TaWCr2N4 (Pmm2)

This crystal was built from TaWMo2P4 (Pmm2; itself made from MoP by substitution) by replacing P by N, then replacing Mo by Cr.

How was it computed?
PBE: plane-wave DFT (VASP), gave the structure
PET-OMat-S: machine-learned potential, relaxed for itself

Computing times, on virtual CPUs of a shared server
Method | k-points | One run
PBE (VASP) | 12×6×7 | 4.3 min on 2 CPUs
PET-OMat-S | n/a | under 1 s on 1 CPU
One run is the wall time to compute the 8-atom cell from scratch, at fixed geometry with those k-points, plus any analysis of its bands, orbitals and charges, which differs between methods.

The density of states is a broadened average over interpolated bands, and can be 20% or more from the value at the Fermi level itself. Bulk TaWCr2N4 was computed with parallel spins. At its relaxed geometry under PBE, one antiparallel start ends about 55 meV per magnetic atom higher, and no other order was tried.

What does the calculation predict?
Property | PBE | PET-OMat-S
Formation energy (eV/atom) | −0.585 | −0.656
Spin moment per atom (μB) | 0.30 | n/a
Volume per atom (Å³) | 9.61 | 9.48
Bulk modulus (GPa) | n/a | 339
Density of states at E_F (states/eV per atom) | 0.51 | n/a

It has no band gap in PBE, and the states at the Fermi level are mainly Cr d.

What is known of its stability?
At 0 K, PET-OMat-S finds no imaginary vibration in a supercell of 64 atoms.

Where are the atoms?
The crystal is orthorhombic (Pmm2). Its primitive cell in fractional coordinates:
a, b, c = 2.874, 5.503, 4.858 Å; α, β, γ = 90°, 90°, 90°
N 0.5 0.2501 0.8283
N 0.5 0.7499 0.8283
N 0 0.2575 0.3322
N 0 0.7425 0.3322
Cr 0 0.5 0.0059
Cr 0.5 0 0.5071
Ta 0 0 0.0006
W 0.5 0.5 0.4986